Relaxed structures: MgZn2O3

A uniaxial stress strained MgZn2O3 along [001]. Positive strain is tensile. Indices refer to the conventional cell of the ordered crystal (Cc). On the hexagonal axes of the simpler crystal in which Mg and Zn aren't told apart, [001] is of the type <11-23>. The atoms and the rest of the lattice relaxed, so that the only stress is the imposed one.

MgZn2O3 (Cc), relaxed in PBEsol (VASP):
{"group": "Cc", "cell": {"a": 9.74, "b": 5.623, "c": 6.141, "beta": 122.23}, "sites": [["Mg", "4a", 0.0841, 0.415, 0.4981], ["O", "4a", 0.0436, 0.0827, 0.3806], ["O", "4a", 0.2085, 0.4174, 0.8775], ["O", "4a", 0.3784, 0.082, 0.385], ["Zn", "4a", 0.2498, 0.0861, 0.0014], ["Zn", "4a", 0.4158, 0.4182, 0.4985]]}

MgZn2O3 (Cc), -1.5% uniaxial strain along [001], relaxed in PBEsol (VASP):
{"group": "Cc", "cell": {"a": 9.732, "b": 5.653, "c": 6.049, "beta": 121.68}, "sites": [["Mg", "4a", 0.417, 0.0857, 0.0042], ["O", "4a", 0.1203, 0.4174, 0.1125], ["O", "4a", 0.2907, 0.0834, 0.6219], ["O", "4a", 0.4553, 0.4171, 0.1181], ["Zn", "4a", 0.0853, 0.0819, 0.0032], ["Zn", "4a", 0.2511, 0.4134, 0.4992]]}

MgZn2O3 (Cc), -3% uniaxial strain along [001], relaxed in PBEsol (VASP):
{"group": "Cc", "cell": {"a": 9.724, "b": 5.686, "c": 5.957, "beta": 121.17}, "sites": [["Mg", "4a", 0.418, 0.0864, 0.0068], ["O", "4a", 0.119, 0.4165, 0.1095], ["O", "4a", 0.2899, 0.0844, 0.6212], ["O", "4a", 0.4542, 0.4168, 0.1167], ["Zn", "4a", 0.0865, 0.0818, 0.005], ["Zn", "4a", 0.252, 0.4129, 0.4998]]}

MgZn2O3 (Cc), -4.5% uniaxial strain along [001], relaxed in PBEsol (VASP):
{"group": "Cc", "cell": {"a": 9.719, "b": 5.722, "c": 5.865, "beta": 120.78}, "sites": [["Mg", "4a", 0.4193, 0.0871, 0.0103], ["O", "4a", 0.1175, 0.4155, 0.1057], ["O", "4a", 0.2892, 0.0855, 0.6208], ["O", "4a", 0.4531, 0.4165, 0.1149], ["Zn", "4a", 0.0877, 0.0816, 0.007], ["Zn", "4a", 0.2529, 0.4122, 0.5005]]}

MgZn2O3 (Cc), -4.5% uniaxial strain along [001], other dimensions held, relaxed in PBEsol (VASP):
{"group": "Cc", "cell": {"a": 9.617, "b": 5.623, "c": 5.865, "beta": 121.06}, "sites": [["Mg", "4a", 0.4187, 0.0868, 0.0091], ["O", "4a", 0.1181, 0.4168, 0.1071], ["O", "4a", 0.2901, 0.0844, 0.6223], ["O", "4a", 0.4536, 0.4171, 0.1159], ["Zn", "4a", 0.0871, 0.0816, 0.0056], ["Zn", "4a", 0.2521, 0.4121, 0.4991]]}
